Tetragonal CaFe2PAs from first principles

The starting structure is that of CaFe2As2 (I4/mmm), with half of the As replaced by P in one ordered arrangement.

How was it computed?
Structure relaxed by LDA in the program VASP. Relaxed separately: the machine-learned potential MACE-MPA-0.

Computing times, on virtual CPUs of a shared server
Method | k-points | One run
LDA (VASP) | 11×11×11 | 3.2 min on 1 CPU
MACE-MPA-0 | n/a | under 1 s on 1 CPU
One run is the wall time to compute the 5-atom cell from scratch, at fixed geometry with those k-points, plus any analysis of its bands, orbitals and charges, which differs between methods.

The density of states is a broadened average over interpolated bands, and can be 20% or more from the value at the Fermi level itself. The properties listed below are for a state with no moment on Fe. The formation energy's elemental references include orthorhombic P.

What does the calculation predict?
Property | Method and value
Formation energy (eV/atom) | LDA gives −0.888, MACE-MPA-0 gives −0.694
Volume per atom (Å³) | LDA gives 14.44, MACE-MPA-0 gives 15.37
Bulk modulus (GPa) | MACE-MPA-0 gives 98
Density of states at E_F (states/eV per atom) | LDA gives 0.44
Highest phonon at Γ (cm⁻¹) | LDA gives 433, MACE-MPA-0 gives 357

It has no band gap in LDA, and the states at the Fermi level are mainly Fe d.

What is known of its stability?
At 0 K, LDA finds no imaginary vibration at the zone centre.

Where are the atoms?
{"space_group": "I4mm (No. 107)", "abc_angstrom": [3.827, 3.827, 9.858], "angles": [90, 90, 90], "sites": [["P", "2a", 0, 0, 0.8578], ["Ca", "2a", 0, 0, 0.4975], ["Fe", "4b", 0, 0.5, 0.2565], ["As", "2a", 0, 0, 0.1318]]}